Computed properties of Hg6Zn5CdSe4Te8 (Fmm2)

This crystal was modelled from Hg3Zn3Se2Te4 (Pmm2; itself made from HgTe by substitution) by replacing 16.7% of the Zn by Cd in an ordered pattern.

How was it computed?
We optimised the atoms and lattice with plane-wave r2SCAN in VASP, keeping the symmetry. We then ran the hybrid HSE06 (VASP) on the result. For comparison we relaxed it with PBEsol (VASP).

Computing times, on virtual CPUs of a shared AMD EPYC server
Method | k-points | One run
r2SCAN (VASP) | 3×3×3 | 8.4 min on 16 CPUs
PBEsol (VASP) | 3×3×3 | 3.7 min on 6 CPUs
HSE06 (VASP) | 2×2×2 | 14 min on 16 CPUs
One run is the wall time to compute the 24-atom cell from scratch, at fixed geometry with those k-points, plus any analysis of its bands, orbitals and charges, which differs between methods.

Spin-orbit coupling is left out of the properties listed below, though the crystal holds Hg and Te.

Where are the atoms?
data_Hg6Zn5CdSe4Te8
_symmetry_space_group_name_H-M 'Fmm2'
_symmetry_Int_Tables_number 42
_cell_length_a 8.809
_cell_length_b 8.837
_cell_length_c 37.37
_cell_angle_alpha 90
_cell_angle_beta 90
_cell_angle_gamma 90
loop_
_atom_site_label
_atom_site_fract_x
_atom_site_fract_y
_atom_site_fract_z
Cd1 0 0 0.0023
Zn1 0 0 0.5025
Zn2 0 0 0.1789
Zn3 0 0 0.6778
Zn4 0.25 0.25 0.2453
Se1 0.2509 0 0.2122
Se2 0 0.2476 0.2777
Te1 0 0.2484 0.1392
Te2 0.2539 0 0.3659
Te3 0 0.238 0.4597
Te4 0.2616 0 0.0453
Hg1 0.25 0.25 0.0922
Hg2 0 0 0.3207
Hg3 0 0 0.8177
Hg4 0.25 0.25 0.4125

What is known of its stability?
At 0 K, the machine-learned potential PET-MAD-S 1.6 finds no imaginary vibration at the zone centre.

What does the calculation predict?
Property | Method and value
Band gap (eV) | r2SCAN gives 0.18, HSE06 gives 0.60, PBEsol gives 0.00
Formation energy (eV/atom) | r2SCAN gives −0.413, PBEsol gives −0.304
Volume per atom (Å³) | r2SCAN gives 30.30, PBEsol gives 29.64

The r2SCAN gap is so narrow that the bands may be crossed or inverted.